Relaxed structures: AgInO2

The amount of Fe in AgInO2 was varied, by putting it in place of one In atom in cells of 28 and 16 atoms. In each cell the atoms and the lattice relaxed.

Fe substituting for In in AgInO2 (R-3m), 14.3% Fe, spin-polarized, relaxed in r2SCAN (VASP):
{"group": "R-3", "cell": {"a": 8.549, "c": 18.897}, "sites": [["Ag", "3b", 0, 0, 0.5], ["Ag", "18f", 0.0459, 0.2269, 0.1647], ["Fe", "3a", 0, 0, 0], ["In", "18f", 0.053, 0.2436, 0.6668], ["O", "6c", 0, 0, 0.3905], ["O", "18f", 0.0418, 0.2127, 0.0544], ["O", "18f", 0.0517, 0.2404, 0.2755]]}

Fe substituting for In in AgInO2 (R-3m), 14.3% Fe, spin-polarized, relaxed in PBEsol (VASP):
{"group": "R-3", "cell": {"a": 8.532, "c": 18.753}, "sites": [["Ag", "3a", 0, 0, 0], ["Ag", "18f", 0.0444, 0.8203, 0.6646], ["Fe", "3b", 0, 0, 0.5], ["In", "18f", 0.0532, 0.8094, 0.1668], ["O", "6c", 0, 0, 0.109], ["O", "18f", 0.0412, 0.831, 0.5545], ["O", "18f", 0.0521, 0.8115, 0.7749]]}

Fe substituting for In in AgInO2 (R-3m), 25% Fe, spin-polarized, relaxed in r2SCAN (VASP):
{"group": "R-3m", "cell": {"a": 6.457, "c": 18.86}, "sites": [["Ag", "3b", 0, 0, 0.5], ["Ag", "9d", 0, 0.5, 0.5], ["Fe", "3a", 0, 0, 0], ["In", "9e", 0, 0.5, 0], ["O", "6c", 0, 0, 0.3902], ["O", "18h", 0.0172, 0.5086, 0.6105]]}

Fe substituting for In in AgInO2 (R-3m), 25% Fe, spin-polarized, relaxed in PBEsol (VASP):
{"group": "R-3m", "cell": {"a": 6.444, "c": 18.719}, "sites": [["Ag", "3b", 0, 0, 0.5], ["Ag", "9d", 0, 0.5, 0.5], ["Fe", "3a", 0, 0, 0], ["In", "9e", 0, 0.5, 0], ["O", "6c", 0, 0, 0.3907], ["O", "18h", 0.0176, 0.5088, 0.61]]}
